Relaxed structures: Co2NiCu2

A uniaxial stress strained Co2NiCu2 along [010]. Positive strain is tensile. Indices refer to the conventional cell of the ordered crystal (C2/m). The atoms and the rest of the lattice relaxed, so that the only stress is the imposed one.

Co2NiCu2 (C2/m), spin-polarized, relaxed in PBEsol (VASP):
{"group": "C2/m", "cell": {"a": 8.246, "b": 2.466, "c": 6.081, "beta": 119.42}, "sites": [["Co", "4i", 0.2074, 0, 0.8142], ["Cu", "4i", 0.0986, 0.5, 0.4005], ["Ni", "2a", 0, 0, 0]]}

Co2NiCu2 (C2/m), -2% uniaxial strain along [010], spin-polarized, relaxed in PBEsol (VASP):
{"group": "C2/m", "cell": {"a": 8.252, "b": 2.417, "c": 6.101, "beta": 118.64}, "sites": [["Co", "4i", 0.2073, 0, 0.814], ["Cu", "4i", 0.0986, 0.5, 0.4006], ["Ni", "2a", 0, 0, 0]]}

Co2NiCu2 (C2/m), -1% uniaxial strain along [010], spin-polarized, relaxed in PBEsol (VASP):
{"group": "C2/m", "cell": {"a": 8.249, "b": 2.442, "c": 6.091, "beta": 119.03}, "sites": [["Co", "4i", 0.2074, 0, 0.8141], ["Cu", "4i", 0.0986, 0.5, 0.4006], ["Ni", "2a", 0, 0, 0]]}

Co2NiCu2 (C2/m), +1% uniaxial strain along [010], spin-polarized, relaxed in PBEsol (VASP):
{"group": "C2/m", "cell": {"a": 8.243, "b": 2.491, "c": 6.071, "beta": 119.84}, "sites": [["Co", "4i", 0.2075, 0, 0.8143], ["Cu", "4i", 0.0986, 0.5, 0.4005], ["Ni", "2a", 0, 0, 0]]}
